Relaxed structures: Zr4C2SbS

In Zr4C2SbS, every C atom was replaced by B, N or O. Each began in the structure of Zr4C2SbS, and the atoms and the lattice relaxed within its symmetry.

Zr4C2SbS (P-6m2), relaxed in LDA (Quantum ESPRESSO):
{"group": "P-6m2", "cell": {"a": 3.368, "c": 12.979}, "sites": [["C", "2h", "1/3", "2/3", 0.2677], ["S", "1b", 0, 0, 0.5], ["Sb", "1e", "2/3", "1/3", 0], ["Zr", "2g", 0, 0, 0.1745], ["Zr", "2i", "2/3", "1/3", 0.3628]]}

Zr4C2SbS (P-6m2), relaxed in r2SCAN-L (VASP):
{"group": "P-6m2", "cell": {"a": 3.442, "c": 13.088}, "sites": [["C", "2h", "1/3", "2/3", 0.2677], ["S", "1b", 0, 0, 0.5], ["Sb", "1e", "2/3", "1/3", 0], ["Zr", "2g", 0, 0, 0.1737], ["Zr", "2i", "2/3", "1/3", 0.3608]]}

Zr4B2SbS (P-6m2), relaxed in r2SCAN+SOC (our DFT code):
{"group": "P-6m2", "cell": {"a": 3.527, "c": 13.216}, "sites": [["B", "2h", "1/3", "2/3", 0.2667], ["S", "1b", 0, 0, 0.5], ["Sb", "1e", "2/3", "1/3", 0], ["Zr", "2g", 0, 0, 0.1694], ["Zr", "2i", "2/3", "1/3", 0.3651]]}

Zr4N2SbS (P-6m2), relaxed in LDA (Quantum ESPRESSO):
{"group": "P-6m2", "cell": {"a": 3.377, "c": 12.503}, "sites": [["N", "2h", "1/3", "2/3", 0.2656], ["S", "1b", 0, 0, 0.5], ["Sb", "1e", "2/3", "1/3", 0], ["Zr", "2g", 0, 0, 0.1745], ["Zr", "2i", "2/3", "1/3", 0.3583]]}

Zr4N2SbS (P-6m2), relaxed in r2SCAN-L (VASP):
{"group": "P-6m2", "cell": {"a": 3.453, "c": 12.61}, "sites": [["N", "2h", "1/3", "2/3", 0.2659], ["S", "1b", 0, 0, 0.5], ["Sb", "1e", "2/3", "1/3", 0], ["Zr", "2g", 0, 0, 0.1736], ["Zr", "2i", "2/3", "1/3", 0.3562]]}

Zr4N2SbS (P-6m2), relaxed in r2SCAN+SOC (our DFT code):
{"group": "P-6m2", "cell": {"a": 3.447, "c": 12.603}, "sites": [["N", "2h", "1/3", "2/3", 0.2657], ["S", "1b", 0, 0, 0.5], ["Sb", "1e", "2/3", "1/3", 0], ["Zr", "2g", 0, 0, 0.1736], ["Zr", "2i", "2/3", "1/3", 0.3561]]}

Zr4O2SbS (P-6m2), held on the lattice of Zr4C2SbS, relaxed in r2SCAN+SOC (our DFT code):
{"group": "P-6m2", "cell": {"a": 3.439, "c": 13.095}, "sites": [["O", "2h", "1/3", "2/3", 0.2648], ["S", "1b", 0, 0, 0.5], ["Sb", "1e", "2/3", "1/3", 0], ["Zr", "2g", 0, 0, 0.1739], ["Zr", "2i", "2/3", "1/3", 0.3587]]}
